Crystal record: Na2LiVS2Se2 (P2)

This crystal was built from Li3VS2Se2 (Cmm2) by replacing 66.7% of the Li by Na in an ordered pattern.

The geometry is from r2SCAN (our DFT code, 500 eV cutoff) under symmetry constraints. Single-point runs followed with the hybrid HSE06 (VASP). Values from PBEsol (our DFT code) and the machine-learned potential PET-MAD-S 1.6 follow a separate relaxation.

Computing times, on virtual CPUs of a shared AMD EPYC server
Method | k-points | One run
r2SCAN (our DFT code) | 4×4×4 | 92 s on 1 CPU
PBEsol (our DFT code) | 4×4×4 | 55 s on 1 CPU
r2SCAN+D3(BJ)-ATM (our DFT code) | 4×4×4 | 42 s on 1 CPU
HSE06 (VASP) | 3×3×3 | not given
PET-MAD-S 1.6 | n/a | under 1 s on 1 CPU
One run is the wall time to compute the 8-atom cell from scratch, at fixed geometry with those k-points, plus any analysis of its bands, orbitals and charges, which differs between methods. Semilocal runs correct the energies, forces and stresses of HSE06 (VASP) for a coarse k-mesh, and a single run's time leaves them out.

The formation energy's elemental references include the S8 molecule. The HSE06 k-mesh is coarse, which can put its gap about 0.05 eV off.

Property | r2SCAN | HSE06 | PBEsol | PET-MAD-S 1.6
Band gap (eV) | 1.93 | 2.71 | 1.65 | n/a
Formation energy (eV/atom) | −1.151 | n/a | −0.942 | −1.161
Volume per atom (Å³) | 36.14 | n/a | 35.62 | 35.13
Bulk modulus (GPa) | n/a | n/a | 9 | 9
Harmonic-mean electron mass (m_e) | 2.360 | 2.213 | 2.185 | n/a
Long-wavelength refractive index | 1.64 | n/a | 1.68 | n/a
Shear modulus (GPa) | n/a | n/a | 3 | 4

In r2SCAN the gap is indirect; the valence edge is mainly Se p; the conduction edge is mainly V d.

At 0 K, r2SCAN finds a vibration that is very soft or unstable. Its r2SCAN energy of mixing from Li3VS2Se2 and Na3VS2Se2 in the Cmm2 structure is −4 meV/atom.

The crystal is monoclinic, P2 (No. 3), with a = 6.067 Å, b = 6.917 Å, c = 6.913 Å, β = 94.8°. Its sites are Na 1a (0, 0.005, 0), 1b (0, 0.508, 1/2); Li 1c (1/2, 0.516, 0); S 2e (0.802, 0.692, 0.172); V 1a (0, 0.513, 0); Se 2e (0.233, 0.325, 0.197).